Relaxed structures: HfTi2V2N5

Shear strain was applied to HfTi2V2N5 between [100] and [001]. The strain is the decrease of the right angle between them, in hundredths of a radian. Indices refer to the conventional cell of the ordered crystal (Immm). Only the atoms relaxed in the strained cells.

HfTi2V2N5 (Immm), +1.5% shear strain between [100] and [001], relaxed in PBEsol (VASP):
{"group": "C2/m", "cell": {"a": 15.218, "b": 4.233, "c": 2.985, "beta": 100.45}, "sites": [["Hf", "2a", 0, 0, 0], ["N", "2b", 0, 0.5, 0], ["N", "4i", 0.1049, 0, 0.6031], ["N", "4i", 0.1998, 0.5, 0.2031], ["Ti", "4i", 0.2017, 0, 0.1995], ["V", "4i", 0.1063, 0.5, 0.6122]]}

HfTi2V2N5 (Immm), +3% shear strain between [100] and [001], relaxed in PBEsol (VASP):
{"group": "C2/m", "cell": {"a": 15.175, "b": 4.233, "c": 2.986, "beta": 99.62}, "sites": [["Hf", "2a", 0, 0, 0], ["N", "2b", 0, 0.5, 0], ["N", "4i", 0.1049, 0, 0.6013], ["N", "4i", 0.1999, 0.5, 0.2064], ["Ti", "4i", 0.2017, 0, 0.1971], ["V", "4i", 0.1065, 0.5, 0.6184]]}

HfTi2V2N5 (Immm), +4.5% shear strain between [100] and [001], relaxed in PBEsol (VASP):
{"group": "C2/m", "cell": {"a": 15.133, "b": 4.233, "c": 2.986, "beta": 98.79}, "sites": [["Hf", "2a", 0, 0, 0], ["N", "2b", 0, 0.5, 0], ["N", "4i", 0.1049, 0, 0.5995], ["N", "4i", 0.1999, 0.5, 0.2098], ["Ti", "4i", 0.2016, 0, 0.1948], ["V", "4i", 0.1068, 0.5, 0.6251]]}
